Computed properties of PdPt4Te (Cm)

PdPt4Te was modelled from Pd5Te (C2/m) by replacing 80% of the Pd by Pt in an ordered pattern.

PBEsol: plane-wave DFT, gave the structure
PET-OMat-S: machine-learned potential, relaxed for itself

Computing times, on virtual CPUs of a shared AMD EPYC server
Method | k-points | One run
PBEsol | 11×11×8 | 2.9 min on 1 CPU
PET-OMat-S | n/a | under 1 s on 1 CPU
One run is the wall time to compute the 6-atom cell from scratch, at fixed geometry with those k-points, plus any analysis of its bands, orbitals and charges, which differs between methods.

The cell's proportions changed by 71% as it relaxed. The density of states is a broadened average over interpolated bands, and can be 20% or more from the value at the Fermi level itself. A review of the runs doubts the density of states, as the average over energy may be far from the value at the Fermi level itself, and can even change the other way.

{"space_group": "Cm (No. 8)", "abc_angstrom": [8.394, 4.763, 5.568], "angles": [90, 119.42, 90], "sites": [["Pt", "2a", 0.0038, 0, 0.0197], ["Pt", "2a", 0.3252, 0, 0.9781], ["Pt", "2a", 0.6619, 0, 0.0029], ["Pt", "2a", 0.3426, 0, 0.4912], ["Pd", "2a", 0.6737, 0, 0.5092], ["Te", "2a", 0.9929, 0, 0.4988]]}

Method | Formation energy (eV/atom) | Volume per atom (Å³) | Bulk modulus (GPa) | Density of states within 0.4 eV of E_F (states/eV per atom)
PBEsol | −0.037 | 16.16 | n/a | 0.74
PET-OMat-S | −0.036 | 16.86 | 170 | n/a

It has no band gap in PBEsol, and the states at the Fermi level are mainly Pt d. r2SCAN in a DFT program has no result, as its relaxation didn't settle in 14 steps.

At 0 K, PBEsol finds a vibration that is very soft or unstable.